Relaxed structures: La2PtZnGe2

One point defect at a time was put into La2PtZnGe2: Ge vacancy (next to 3 Pt); La vacancy; Pt vacancy. The perfect cell has 24 atoms. Its lattice was held, and the atoms relaxed.

A neutral Ge vacancy (next to 3 Pt) in La2PtZnGe2 (P-6m2), 24-atom cell, relaxed in PBEsol (VASP):
{"group": "P-6m2", "cell": {"a": 8.614, "c": 8.426}, "sites": [["Ge", "1c", "1/3", "2/3", 0], ["Ge", "3j", 0.3337, 0.1668, 0], ["Ge", "3k", 0.3411, 0.1705, 0.5], ["La", "2g", 0, 0, 0.2679], ["La", "6n", 0.0036, 0.5018, 0.2692], ["Pt", "1f", "2/3", "1/3", 0.5], ["Pt", "3k", 0.1654, 0.3307, 0.5], ["Zn", "1e", "2/3", "1/3", 0], ["Zn", "3j", 0.1662, 0.3323, 0]]}

A neutral La vacancy in La2PtZnGe2 (P-6m2), 24-atom cell, relaxed in PBEsol (VASP):
{"group": "P3m1", "cell": {"a": 8.614, "c": 8.426}, "sites": [["Ge", "1b", "1/3", "2/3", 0.5146], ["Ge", "1b", "1/3", "2/3", 0.994], ["Ge", "3d", 0.3265, 0.1633, 0.4975], ["Ge", "3d", 0.3368, 0.1684, 0.0078], ["La", "1a", 0, 0, 0.2636], ["La", "3d", 0.0027, 0.5013, 0.263], ["La", "3d", 0.5021, 0.0043, 0.7343], ["Pt", "1c", "2/3", "1/3", 0.5104], ["Pt", "3d", 0.1682, 0.3363, 0.4966], ["Zn", "1c", "2/3", "1/3", 0.0098], ["Zn", "3d", 0.1631, 0.3262, 0.9922]]}

A neutral Pt vacancy in La2PtZnGe2 (P-6m2), 24-atom cell, relaxed in PBEsol (VASP):
{"group": "P-6m2", "cell": {"a": 8.614, "c": 8.426}, "sites": [["Ge", "1e", "2/3", "1/3", 0], ["Ge", "1f", "2/3", "1/3", 0.5], ["Ge", "3j", 0.1656, 0.3312, 0], ["Ge", "3k", 0.1657, 0.3314, 0.5], ["La", "2h", "1/3", "2/3", 0.2646], ["La", "6n", 0.3351, 0.1675, 0.264], ["Pt", "3k", 0.0003, 0.5001, 0.5], ["Zn", "1a", 0, 0, 0], ["Zn", "3j", 0.0002, 0.5001, 0]]}
